Relaxed structures: Ge2BiSbTe5

In Ge2BiSbTe5, one Bi atom in 4 was replaced by Sc or Hf. All runs used one cell of 36 atoms, in which the atoms and the lattice relaxed.

Sc substituting for Bi in Ge2BiSbTe5 (R3m), 1 in 4, relaxed in r2SCAN+rVV10:
{"group": "R3m", "cell": {"a": 8.434, "c": 54.123}, "sites": [["Bi", "9b", 0.0007, 0.5003, 0.8092], ["Ge", "3a", 0, 0, 0.5925], ["Ge", "3a", 0, 0, 0.9923], ["Ge", "9b", 0.167, 0.334, 0.3264], ["Ge", "9b", 0.1673, 0.3346, 0.9261], ["Sb", "3a", 0, 0, 0.3958], ["Sb", "9b", 0.0024, 0.5012, 0.3994], ["Sc", "3a", 0, 0, 0.8031], ["Te", "3a", 0, 0, 0.1016], ["Te", "3a", 0, 0, 0.3005], ["Te", "3a", 0, 0, 0.5087], ["Te", "3a", 0, 0, 0.6997], ["Te", "3a", 0, 0, 0.9008], ["Te", "9b", 0.0004, 0.5002, 0.9003], ["Te", "9b", 0.0005, 0.5003, 0.3002], ["Te", "9b", 0.0024, 0.5012, 0.6994], ["Te", "9b", 0.0248, 0.5124, 0.5049], ["Te", "9b", 0.1724, 0.3449, 0.4359]]}

Sc substituting for Bi in Ge2BiSbTe5 (R3m), 1 in 4, relaxed in rVV10:
{"group": "R3m", "cell": {"a": 8.615, "c": 54.846}, "sites": [["Bi", "9b", 0.0005, 0.5002, 0.8102], ["Ge", "3a", 0, 0, 0.5909], ["Ge", "3a", 0, 0, 0.992], ["Ge", "9b", 0.1672, 0.3345, 0.3261], ["Ge", "9b", 0.1674, 0.3347, 0.9241], ["Sb", "3a", 0, 0, 0.397], ["Sb", "9b", 0.0021, 0.5011, 0.4003], ["Sc", "3a", 0, 0, 0.804], ["Te", "3a", 0, 0, 0.1025], ["Te", "3a", 0, 0, 0.3], ["Te", "3a", 0, 0, 0.5097], ["Te", "3a", 0, 0, 0.7005], ["Te", "3a", 0, 0, 0.8986], ["Te", "9b", 0.0005, 0.5002, 0.2996], ["Te", "9b", 0.0022, 0.5011, 0.7005], ["Te", "9b", 0.0273, 0.5136, 0.5056], ["Te", "9b", 0.1667, 0.3335, 0.2315], ["Te", "9b", 0.1728, 0.3456, 0.437]]}

Hf substituting for Bi in Ge2BiSbTe5 (R3m), 1 in 4, relaxed in r2SCAN+rVV10:
{"group": "R3m", "cell": {"a": 8.455, "c": 53.924}, "sites": [["Bi", "9b", 0.1668, 0.3336, 0.024], ["Ge", "3a", 0, 0, 0.508], ["Ge", "3a", 0, 0, 0.9075], ["Ge", "9b", 0.0014, 0.5007, 0.507], ["Ge", "9b", 0.0017, 0.5009, 0.9074], ["Hf", "3a", 0, 0, 0.6963], ["Sb", "3a", 0, 0, 0.106], ["Sb", "9b", 0.1677, 0.3354, 0.4342], ["Te", "3a", 0, 0, 0.1995], ["Te", "3a", 0, 0, 0.3986], ["Te", "3a", 0, 0, 0.5992], ["Te", "3a", 0, 0, 0.8005], ["Te", "3a", 0, 0, 0.9912], ["Te", "9b", 0.0008, 0.5004, 0.5998], ["Te", "9b", 0.001, 0.5005, 0.1999], ["Te", "9b", 0.0164, 0.5082, 0.3962], ["Te", "9b", 0.1669, 0.3338, 0.1342], ["Te", "9b", 0.1821, 0.3641, 0.3283]]}

Hf substituting for Bi in Ge2BiSbTe5 (R3m), 1 in 4, relaxed in rVV10:
{"group": "R3m", "cell": {"a": 8.643, "c": 54.63}, "sites": [["Bi", "9b", 0.0002, 0.5001, 0.8103], ["Ge", "3a", 0, 0, 0.5908], ["Ge", "3a", 0, 0, 0.9918], ["Ge", "9b", 0.1675, 0.3349, 0.3259], ["Ge", "9b", 0.1677, 0.3355, 0.9241], ["Hf", "3a", 0, 0, 0.8045], ["Sb", "3a", 0, 0, 0.3956], ["Sb", "9b", 0.0018, 0.5009, 0.4], ["Te", "3a", 0, 0, 0.1022], ["Te", "3a", 0, 0, 0.3], ["Te", "3a", 0, 0, 0.5097], ["Te", "3a", 0, 0, 0.7003], ["Te", "3a", 0, 0, 0.8988], ["Te", "9b", 0.0002, 0.5001, 0.7003], ["Te", "9b", 0.0325, 0.5162, 0.5057], ["Te", "9b", 0.1672, 0.3343, 0.6329], ["Te", "9b", 0.1672, 0.3343, 0.2314], ["Te", "9b", 0.175, 0.3499, 0.4381]]}
